Relaxed structures: InGa5P6

One point defect at a time was put into InGa5P6: In-on-P antisite (site 1 of 3); Cu interstitial. The perfect cell has 24 atoms. Its lattice was held, and the atoms relaxed.

A neutral In-on-P antisite (site 1 of 3) in InGa5P6 (P-4m2), 24-atom cell, spin-polarized, relaxed in r2SCAN (VASP):
24
Lattice="3.9015 -3.9015 0 -3.9015 -3.9015 0 0 -3.9015 -16.6307" pbc="T T T"
P -1.951 -7.803 -15.4
P 1.951 -7.803 -15.4
Ga -2.07 -5.852 -14.087
Ga 2.07 -5.852 -14.087
P 0 -9.754 -12.6
In 0 -5.852 -12.589
Ga 0 -7.944 -11.088
Ga 0 -3.761 -11.088
P -1.951 -7.803 -9.794
P 1.951 -7.803 -9.794
In -1.891 -5.852 -8.214
In 1.891 -5.852 -8.214
P 0 -1.951 -6.717
P 0 -5.852 -6.602
Ga 0 -7.835 -5.357
Ga 0 -3.869 -5.357
P -1.951 -3.901 -4.041
P 1.951 -3.901 -4.041
Ga -1.922 -5.852 -2.726
Ga 1.922 -5.852 -2.726
P 0 -1.951 -1.459
P 0 -5.852 -1.364
Ga 0 -3.854 -0.098
Ga 0 -0.047 -0.098

A neutral In-on-P antisite (site 1 of 3) in InGa5P6 (P-4m2), 24-atom cell, spin-polarized, relaxed in PBEsol (VASP):
24
Lattice="3.8914 -3.8914 0 -3.8914 -3.8914 0 0 -3.8914 -16.5758" pbc="T T T"
P -1.946 -7.783 -15.346
P 1.946 -7.783 -15.346
Ga -2.064 -5.837 -14.036
Ga 2.064 -5.837 -14.036
P 0 -9.729 -12.562
In 0 -5.837 -12.542
Ga 0 -7.932 -11.053
Ga 0 -3.742 -11.053
P -1.946 -7.783 -9.764
P 1.946 -7.783 -9.764
In -1.879 -5.837 -8.188
In 1.879 -5.837 -8.188
P 0 -1.946 -6.706
P 0 -5.837 -6.572
Ga 0 -7.821 -5.34
Ga 0 -3.853 -5.34
P -1.946 -3.891 -4.029
P 1.946 -3.891 -4.029
Ga -1.913 -5.837 -2.718
Ga 1.913 -5.837 -2.718
P 0 -1.946 -1.46
P 0 -5.837 -1.354
Ga 0 -3.842 -0.096
Ga 0 -0.05 -0.096

A neutral Cu interstitial in InGa5P6 (P-4m2), 24-atom cell, relaxed in r2SCAN (VASP):
25
Lattice="3.9015 -3.9015 0 -3.9015 -3.9015 0 0 -3.9015 -16.6307" pbc="T T T"
P -2.029 -7.803 -15.323
P 1.873 -7.803 -15.323
Ga -2.029 -5.852 -13.992
Ga 1.873 -5.852 -13.993
P -0.079 -9.754 -12.663
P -0.077 -5.852 -12.663
Ga -0.078 -7.803 -11.336
Ga -0.078 -3.901 -11.336
P -2.029 -7.806 -10.016
P 1.873 -7.8 -10.016
In -2.029 -5.852 -8.457
In 1.873 -5.852 -8.438
P -0.074 -5.852 -6.789
P -0.082 -1.951 -6.789
Cu -2.029 -5.852 -5.479
Ga -0.078 -7.803 -5.425
Ga -0.078 -3.901 -5.425
P -2.029 -3.913 -4.057
P 1.873 -3.89 -4.057
Ga -2.029 -5.852 -2.655
Ga 1.873 -5.852 -2.691
P -0.074 -5.852 -1.352
P -0.082 -1.951 -1.352
Ga -0.078 -3.901 -0.02
Ga 3.823 -3.901 -0.02

A neutral Cu interstitial in InGa5P6 (P-4m2), 24-atom cell, relaxed in PBEsol (VASP):
25
Lattice="3.8914 -3.8914 0 -3.8914 -3.8914 0 0 -3.8914 -16.5758" pbc="T T T"
P -2.024 -7.782 -15.273
P 1.868 -7.784 -15.273
Ga 1.868 -5.837 -13.95
Ga -2.024 -5.837 -13.946
P -0.08 -9.729 -12.622
P -0.075 -5.837 -12.622
Ga -0.078 -7.783 -11.299
Ga -0.078 -3.891 -11.299
P -2.024 -7.777 -9.981
P 1.868 -7.789 -9.981
In -2.024 -5.837 -8.414
In 1.868 -5.837 -8.43
P -0.059 -5.837 -6.77
P -0.097 -1.946 -6.77
Cu -2.024 -5.837 -5.459
Ga -0.078 -7.783 -5.408
Ga -0.078 -3.891 -5.408
P -2.024 -3.896 -4.041
P 1.868 -3.887 -4.041
Ga -2.024 -5.837 -2.651
Ga 1.868 -5.837 -2.669
P -0.078 -5.837 -1.348
P -0.078 -1.946 -1.348
Ga -0.078 -3.891 -0.019
Ga 3.814 -3.891 -0.019
